Cubic Gd4Ir7Ga6 from first principles

The starting structure is that of Sc4Ir7Ge6 (Im-3m), with Sc replaced by Gd, and Ge replaced by Ga.

Method
VASP relaxed the atoms and the lattice in PBE+U, with PBE PAW potentials (Ga_d, Gd, Ir), a 520 eV cutoff, Gaussian smearing of 0.1 eV, U = 6 eV on Gd f and 5×5×5 k-points along the computed cell's own vectors. The spins are collinear and spin–orbit coupling is left out, so no moment has an orbital part. An atom's moment is the part within a sphere round it, so the atoms' moments needn't add up to the cell's. In a test, a search of spin orders like the one below ended with antiparallel spins for three in four known antiferromagnets, and with parallel ones for seven in eight ferromagnets.

Computing times, on virtual CPUs of a shared server
Method | k-points | Work | Runs | Total CPU time
PBE+U (VASP) | 5×5×5 | 1 cell of 17 atoms, relaxed | 4 | 5.6 h
A total includes any relaxation, mostly from another method's geometry, and further runs for band edges, spin states, other properties or references, whose cells and meshes can differ.

The PBE+U formation energy is against the pure elements, each relaxed by the same method, and has no fitted corrections. In a test on known compounds, such values lay typically 0.05 eV per atom from measured enthalpies, and over 0.18 in one case of ten. It doesn't show whether the crystal is stable against other compounds.

Results
Net spin moment of the 17-atom cell: PBE+U gives 28.41 μB
Formation energy: PBE+U gives −0.705 eV/atom
Volume: PBE+U gives 17.91 Å³ per atom

In PBE+U the state given has parallel spins, and no gap or one of under 0.1 eV. Its spins started with sizes of 7 μB on Gd. The crystal was first relaxed from a start with parallel spins, and two other patterns of signs were then tried at that geometry. The first state is the one given. The nearest other had antiparallel spins that don't cancel, with a net moment of 14.24 μB for this cell, and lay 3 meV per atom of Gd above it. So small a difference leaves the true order open. The relaxation kept the symmetry of the atoms and their starting spins. Any distortions of under 0.02 Å were then averaged out.

Structure
The crystal is cubic (Im-3m). Its 17-atom cell in fractional coordinates:
a, b, c = 7.341, 7.341, 7.341 Å; α, β, γ = 109.47°, 109.47°, 109.47°
Ga 0 0.3153 0.3153
Ga 0 0.6847 0.6847
Ga 0.3153 0 0.3153
Ga 0.6847 0 0.6847
Ga 0.3153 0.3153 0
Ga 0.6847 0.6847 0
Gd 0.5 0.5 0.5
Gd 0 0 0.5
Gd 0 0.5 0
Gd 0.5 0 0
Ir 0.5 0.75 0.25
Ir 0.5 0.25 0.75
Ir 0.25 0.5 0.75
Ir 0.75 0.5 0.25
Ir 0.75 0.25 0.5
Ir 0.25 0.75 0.5
Ir 0 0 0

Spin moments in μB, in the same order of atoms:
PBE+U: 0.01 0.01 0.01 0.01 0.01 0.01 6.89 6.89 6.89 6.89 −0.06 −0.06 −0.06 −0.06 −0.06 −0.06 −0.01